Relaxed structures: BeCd2Te3

In BeCd2Te3, one Te atom in 12 (next to 3 Be and 1 Cd) was replaced by I or Bi. All runs used one cell of 24 atoms, in which the atoms and the lattice relaxed.

I substituting for Te (next to 3 Be and 1 Cd) in BeCd2Te3 (P3m1), 1 in 12, spin-polarized, relaxed in PBEsol (VASP):
24
Lattice="8.9569 0.0534 -0.0849 -4.4323 7.6769 0 -0.1047 -0.0605 10.7874" pbc="T T T"
Be -0.046 3.681 1.499
Be -1.267 5.797 1.499
Be 4.424 2.554 1.707
Be 2.198 6.387 1.788
Te 6.63 3.828 2.397
Te 2.258 3.933 2.397
Te 0.103 7.666 2.397
I 4.205 7.546 2.488
Cd 4.364 0.004 5.186
Cd 2.185 3.777 5.186
Cd -2.266 3.81 5.274
Cd 4.309 7.606 5.333
Te -0.019 5.107 6.221
Te 2.085 1.204 6.263
Te 6.56 1.309 6.311
Te 4.413 5.027 6.311
Cd -0.064 5.081 8.986
Cd 2.139 1.235 9.076
Cd 6.626 1.26 9.108
Cd 4.404 5.108 9.108
Te -0.089 2.546 10.143
Te 4.364 2.52 10.105
Te -2.272 6.327 10.143
Te 2.15 6.359 10.135

Bi substituting for Te (next to 3 Be and 1 Cd) in BeCd2Te3 (P3m1), 1 in 12, relaxed in PBEsol (VASP):
{"group": "P3m1", "cell": {"a": 8.707, "c": 10.97}, "sites": [["Be", "1c", "2/3", "1/3", 0.1672], ["Be", "3d", 0.1695, 0.3389, 0.1678], ["Bi", "1a", 0, 0, 0.2178], ["Cd", "1a", 0, 0, 0.4723], ["Cd", "1b", "1/3", "2/3", 0.8312], ["Cd", "3d", 0.3326, 0.1663, 0.8434], ["Cd", "3d", 0.5031, 0.0061, 0.4833], ["Te", "1b", "1/3", "2/3", 0.581], ["Te", "1c", "2/3", "1/3", 0.9474], ["Te", "3d", 0.1692, 0.3385, 0.9467], ["Te", "3d", 0.3294, 0.1647, 0.5911], ["Te", "3d", 0.5001, 0.0003, 0.2287]]}
